Crystal record: Mo2P (I41/amd)

The starting structure is that of Ti2N (I4_1/amd), with Ti replaced by Mo and N replaced by P.

VASP relaxed the cell in PBE, with PBE PAW potentials (P, Mo_sv), a 500 eV cutoff, Gaussian smearing of 0.1 eV. A copy was also relaxed with the machine-learned potential PET-OMat-S.

Computing times, on virtual CPUs of a shared server
Method | k-points | One run
PBE (VASP) | 11×11×11 | 2.2 min on 2 CPUs
LAK (VASP) | 11×11×11 | 3.9 min on 6 CPUs
PET-OMat-S | n/a | under 1 s on 1 CPU
One run is the wall time to compute the 6-atom cell from scratch, at fixed geometry with those k-points, plus any analysis of its bands, orbitals and charges, which differs between methods.

A machine-learned potential finds that this structure, once disturbed, distorts and gains at least 510 meV per atom. The formation energy's elemental references include orthorhombic P. The density of states is a broadened average over interpolated bands, and can be 20% or more from the value at the Fermi level itself.

The crystal is tetragonal (I41/amd). Its primitive cell in extended XYZ format, in Å:
6
Lattice="-2.3914 2.3914 4.0947 2.3914 -2.3914 4.0947 2.3914 2.3914 -4.0947" pbc="T T T"
P 0 2.391 2.047
P 0 0 0
Mo 2.391 0 0.424
Mo 0 0 2.471
Mo 2.391 0 3.671
Mo 0 0 5.718

At 0 K, PET-OMat-S finds it unstable, with imaginary vibration at the zone centre (down to 109i cm⁻¹). In PBE it is unstable against its elements.

Formation energy (eV/atom): PBE gives 0.171, PET-OMat-S gives 0.156
Volume per atom (Å³): PBE gives 15.61, PET-OMat-S gives 15.69
Density of states at E_F (states/eV per atom): PBE gives 1.36

It has no band gap in PBE, and the states at the Fermi level are mainly Mo d.